Tetragonal LaPd5P from first principles

The starting structure is a calculated one from the Alexandria database (agm002378806).

r2SCAN: meta-GGA DFT (our DFT code), gave the structure
HSE06: hybrid DFT (our DFT code), relaxed for itself
PBEsol: plane-wave DFT (our DFT code), relaxed for itself

Computing times, on virtual CPUs of a shared AMD EPYC server
Method | k-points | One run
r2SCAN (our DFT code) | 9×9×5 | 45 s on 1 CPU
r2SCAN (GPAW) | 9×9×5 | not given
PBEsol (our DFT code) | 9×9×5 | 35 s on 1 CPU
r2SCAN+SOC (our DFT code) | 9×9×5 | 81 s on 1 CPU
HSE06 (our DFT code) | 7×7×4 | 44 s on 4 CPUs
HISS+SOC (our DFT code) | 7×7×4 | 1.7 min on 12 CPUs
One run is the wall time to compute the 7-atom cell from scratch, at fixed geometry with those k-points, plus any analysis of its bands, orbitals and charges, which differs between methods.

The formation energy's elemental references include orthorhombic P. The resistivity is only the part that phonons cause in a perfect, ordered crystal, by the Boltzmann equation with harmonic phonons and no thermal expansion. In tests, half of 74 compounds measured 1.1 to 2 times r2SCAN's value, or 1.2 to 2.1 times PBEsol's, in part from their defects. A quarter measured more, carbides often several times as much, and a few about a third less than was computed. The mean over directions is the inverse of the mean conductivity, and is near a polycrystal's value. HSE06 tends to make a metal's bands too wide and its moments too large, so a GGA is often nearer to measurement.

The crystal is tetragonal (P4/mmm). Its primitive cell in extended XYZ format, in Å:
7
Lattice="4.0887 0 0 0 4.0887 0 0 0 7.1803" pbc="T T T"
P 2.044 2.044 3.59
Pd 2.044 2.044 0
Pd 0 2.044 2.204
Pd 0 2.044 4.976
Pd 2.044 0 2.204
Pd 2.044 0 4.976
La 0 0 0

Formation energy (eV/atom): r2SCAN gives −0.689, HSE06 gives −0.849, PBEsol gives −0.676
Volume per atom (Å³): r2SCAN gives 17.15, HSE06 gives 17.06, PBEsol gives 16.62
Resistivity from phonons at 300 K (mean over directions), in μΩ cm: PBEsol gives 32.9
Bulk modulus (GPa): HSE06 gives 135, PBEsol gives 150

It has no band gap in r2SCAN. It has none in HSE06 or HISS+SOC either.

At 0 K, PBEsol finds no imaginary vibration in a supercell of 126 atoms.